Relaxed structures: LaZr2CrN4

One point defect at a time was put into LaZr2CrN4: Cr vacancy; La-on-Zr antisite. The perfect cell has 32 atoms. Its lattice was held, and the atoms relaxed.

A neutral Cr vacancy in LaZr2CrN4 (P21/m), 32-atom cell, relaxed in r2SCAN:
31
Lattice="-1.6509 5.6367 0 6.6037 0 0 -3.3018 0 -11.0899" pbc="T T T"
N -1.658 5.627 -10.965
Zr -3.262 4.111 -10.52
Zr -0.067 4.09 -10.509
N -1.654 2.672 -9.878
N 1.642 2.654 -9.74
La 0.007 1.018 -8.317
La 3.404 1.337 -8.317
Cr 1.62 3.852 -8.317
N -3.5 4.847 -8.317
N 0.193 4.898 -8.317
N 1.642 2.654 -6.895
N -1.654 2.672 -6.757
Zr -0.067 4.09 -6.126
Zr 3.342 4.111 -6.114
N -1.658 5.627 -5.67
N 1.663 5.611 -5.519
Zr 1.661 1.483 -5.059
Zr -1.656 1.461 -5.036
N -0.007 2.944 -4.293
N 3.303 2.939 -4.289
N 1.65 0.868 -2.78
N 4.951 0.868 -2.765
Cr 0.002 1.857 -2.782
Cr 3.304 1.857 -2.763
La 1.649 4.561 -2.842
La -1.653 4.561 -2.703
N 0.001 2.939 -1.256
N 3.294 2.944 -1.252
Zr 1.645 1.461 -0.508
Zr 4.963 1.483 -0.486
N -1.639 5.611 -0.026

A neutral Cr vacancy in LaZr2CrN4 (P21/m), 32-atom cell, relaxed in PBEsol:
31
Lattice="-1.6334 5.6108 0 6.5334 0 0 -3.2667 0 -10.988" pbc="T T T"
N -1.64 5.607 -10.862
Zr -3.225 4.096 -10.428
Zr -0.062 4.083 -10.424
N -1.634 2.66 -9.766
N 1.622 2.646 -9.647
La -0.001 1.03 -8.241
La 3.363 1.325 -8.241
Cr 1.604 3.827 -8.241
N -3.458 4.828 -8.241
N 0.192 4.877 -8.241
N 1.622 2.646 -6.835
N -1.634 2.66 -6.716
Zr -0.062 4.083 -6.058
Zr 3.308 4.096 -6.054
N -1.64 5.607 -5.62
N 1.642 5.585 -5.479
Zr -1.639 1.448 -5
Zr 1.641 1.469 -5.014
N -0.01 2.938 -4.241
N 3.272 2.931 -4.239
N 1.633 0.854 -2.752
Cr 0.001 1.846 -2.755
La 1.633 4.522 -2.809
N 4.9 0.854 -2.742
Cr 3.268 1.846 -2.739
La -1.634 4.522 -2.685
N 0.005 2.931 -1.255
N 3.256 2.938 -1.253
Zr 1.628 1.448 -0.494
Zr 4.908 1.469 -0.48
N -1.625 5.585 -0.015

A neutral La-on-Zr antisite in LaZr2CrN4 (P21/m), 32-atom cell, spin-polarized, relaxed in r2SCAN:
32
Lattice="-1.6509 5.6367 0 6.6037 0 0 -3.3018 0 -11.0899" pbc="T T T"
N 3.172 0.178 -11.072
La -3.303 4.24 -10.608
Zr -0.007 4.236 -10.574
N -1.549 2.605 -9.763
N 1.538 2.635 -9.754
La -0.001 1.107 -8.285
La 3.295 1.115 -8.345
Cr -1.624 3.767 -8.291
Cr 1.62 3.775 -8.274
N 0.001 4.814 -8.294
N -3.309 4.811 -8.159
N -1.665 2.628 -6.808
N 1.662 2.627 -6.804
Zr -0.004 4.123 -6.034
Zr 3.304 4.135 -6.029
N -1.65 5.601 -5.508
N 1.649 5.59 -5.507
Zr -1.666 1.439 -5.052
Zr 1.668 1.436 -5.044
N 0 2.922 -4.292
N 3.304 2.932 -4.264
Cr 0.01 1.782 -2.851
La 1.664 4.52 -2.855
N 1.651 0.793 -2.773
N 4.96 0.835 -2.797
Cr 3.297 1.843 -2.762
La -1.66 4.493 -2.843
N 0.034 2.885 -1.432
N 3.283 3.042 -1.302
Zr 1.68 1.568 -0.522
Zr 4.938 1.556 -0.496
N 3.425 0.153 -0.045

A neutral La-on-Zr antisite in LaZr2CrN4 (P21/m), 32-atom cell, spin-polarized, relaxed in PBEsol:
32
Lattice="-1.6334 5.6108 0 6.5334 0 0 -3.2667 0 -10.988" pbc="T T T"
N 3.144 0.171 -10.955
La -3.265 4.209 -10.528
Zr -0.003 4.213 -10.495
N -1.536 2.615 -9.65
N 1.527 2.638 -9.642
La 3.26 1.064 -8.27
La -0.003 1.059 -8.188
Cr -1.619 3.722 -8.208
Cr 1.613 3.732 -8.194
N -0.002 4.752 -8.222
N -3.274 4.749 -8.1
N -1.643 2.635 -6.756
N 1.64 2.637 -6.752
Zr -0.005 4.115 -5.978
Zr 3.267 4.116 -5.964
N -1.627 5.586 -5.465
N 1.626 5.568 -5.453
Zr -1.651 1.441 -5.013
Zr 1.652 1.442 -5.005
N -0.001 2.909 -4.241
N 3.267 2.925 -4.206
N 4.898 0.851 -2.765
Cr 0.008 1.785 -2.829
La -1.642 4.497 -2.814
La 1.647 4.524 -2.822
N 1.642 0.816 -2.743
Cr 3.266 1.854 -2.748
N 0.029 2.87 -1.437
N 3.254 3.015 -1.311
Zr 1.661 1.556 -0.516
Zr 4.886 1.561 -0.497
N 3.387 0.148 -0.041
